Relaxed structures: TaWC2

In TaWC2, every W atom was replaced by V or Mo. Each began in the structure of TaWC2, and the atoms and the lattice relaxed within its symmetry.

TaWC2 (R-3m), unstable to distortion according to a learned potential, relaxed in PBE (VASP):
{"group": "R-3m", "cell": {"a": 3.134, "c": 15.313}, "sites": [["C", "6c", 0, 0, 0.2512], ["Ta", "3b", 0, 0, 0.5], ["W", "3a", 0, 0, 0]]}

TaMoC2 (R-3m), unstable to distortion according to a learned potential, relaxed in PBE (VASP):
{"group": "R-3m", "cell": {"a": 3.135, "c": 15.274}, "sites": [["C", "6c", 0, 0, 0.2501], ["Mo", "3a", 0, 0, 0], ["Ta", "3b", 0, 0, 0.5]]}
